Relaxed structures: ZnTe

One point defect at a time was put into ZnTe: Zn-on-Te antisite; Zn interstitial; Te interstitial. The perfect cell has 32 atoms. Its lattice was held, and the atoms relaxed.

A neutral Zn-on-Te antisite in ZnTe (F-43m), 32-atom cell, spin-polarized, relaxed in PBE (GPAW):
{"group": "I-43m", "cell": {"a": 12.326}, "sites": [["Te", "6b", 0, 0, 0.5], ["Te", "24g", 0.0007, 0.2491, 0.7509], ["Zn", "2a", 0, 0, 0], ["Zn", "8c", 0.1221, 0.1221, 0.1221], ["Zn", "24g", 0.1247, 0.3745, 0.3745]]}

A neutral Zn interstitial in ZnTe (F-43m), 32-atom cell, relaxed in PBE (GPAW):
{"group": "I-43m", "cell": {"a": 12.326}, "sites": [["Te", "8c", 0.2496, 0.2496, 0.2496], ["Te", "12d", 0, 0.25, 0.5], ["Te", "12e", 0, 0, 0.2572], ["Zn", "2a", 0, 0, 0], ["Zn", "8c", 0.1254, 0.1254, 0.8746], ["Zn", "24g", 0.1223, 0.3739, 0.6261]]}

A neutral Te interstitial in ZnTe (F-43m), 32-atom cell, relaxed in PBE (GPAW):
{"group": "C2", "cell": {"a": 17.431, "b": 12.326, "c": 12.326, "beta": 135.0}, "sites": [["Te", "2a", 0, 0.7513, 0], ["Te", "2b", 0, 0.2432, 0.5], ["Te", "2b", 0, 0.7523, 0.5], ["Te", "4c", 0.0019, 0.5006, 0.7544], ["Te", "4c", 0.0051, 0.0076, 0.7605], ["Te", "4c", 0.096, 0.2147, 0.1498], ["Te", "4c", 0.2321, 0.486, 0.7315], ["Te", "4c", 0.2345, 0.7543, 0.4753], ["Te", "4c", 0.2408, 0.0092, 0.7427], ["Te", "4c", 0.2428, 0.754, 0.9952], ["Zn", "4c", 0.1158, 0.3645, 0.745], ["Zn", "4c", 0.1178, 0.8838, 0.2354], ["Zn", "4c", 0.1194, 0.8793, 0.7455], ["Zn", "4c", 0.1203, 0.6252, 0.4947], ["Zn", "4c", 0.1249, 0.6276, 0.0035], ["Zn", "4c", 0.1254, 0.1307, 0.494], ["Zn", "4c", 0.1478, 0.3982, 0.2855], ["Zn", "4c", 0.1562, 0.1159, 0.0277]]}
